Orthorhombic SrRuNi from first principles

This crystal was built from SrIrNi (Imma) by replacing Ir by Ru.

Structure relaxed by r2SCAN in our DFT code. Relaxed separately: the hybrid HSE06 (our DFT code), PBEsol (our DFT code) and the machine-learned potential SevenNet-0.

Computing times, on virtual CPUs of a shared AMD EPYC server
Method | k-points | One run
r2SCAN (our DFT code) | 10×10×10 | 1.9 min on 1 CPU
PBEsol (our DFT code) | 10×10×10 | 60 s on 1 CPU
SCAN (VASP) | 10×10×10 | not given
HISS (our DFT code) | 8×8×8 | 56 s on 8 CPUs
HSE06 (our DFT code) | 8×8×8 | 52 s on 8 CPUs
SevenNet-0 | n/a | under 1 s on 1 CPU
One run is the wall time to compute the 6-atom cell from scratch, at fixed geometry with those k-points, plus any analysis of its bands, orbitals and charges, which differs between methods.

The properties listed below are for a state with no moment on Ni. HSE06 tends to make a metal's bands too wide and its moments too large, so a GGA is often nearer to measurement. The density of states is a broadened average over interpolated bands, and can be 20% or more from the value at the Fermi level itself.

Property | r2SCAN | HSE06 | PBEsol | SevenNet-0
Formation energy (eV/atom) | 0.186 | 0.229 | 0.184 | 0.138
Volume per atom (Å³) | 17.92 | 17.90 | 17.40 | 18.51
Bulk modulus (GPa) | n/a | n/a | 111 | 101
Density of states at E_F (states/eV per atom) | 0.88 | 0.60 | 1.02 | n/a
Shear modulus (GPa) | n/a | n/a | 46 | 28
Debye temperature from elasticity (K) | n/a | n/a | 310 | 247
Highest phonon at Γ (cm⁻¹) | 218 | 219 | 230 | 196

It has no band gap in r2SCAN, and the states at the Fermi level are mainly Ru d and Ni d. It has none in HISS or HSE06 either.

At 0 K, r2SCAN finds no imaginary vibration at the zone centre, though SevenNet-0 finds it unstable, with imaginary vibration at the zone centre (down to 51i cm⁻¹). In r2SCAN it is unstable against its elements.

The crystal is orthorhombic (Imma). Its primitive cell in extended XYZ format, in Å:
6
Lattice="-2.4792 2.7458 3.9486 2.4792 -2.7458 3.9486 2.4792 2.7458 -3.9486" pbc="T T T"
Ni 0 2.746 0
Ni 0 0 0
Sr 2.479 1.373 0.97
Sr 0 1.373 2.979
Ru 1.24 -1.373 1.974
Ru 1.24 1.373 -1.974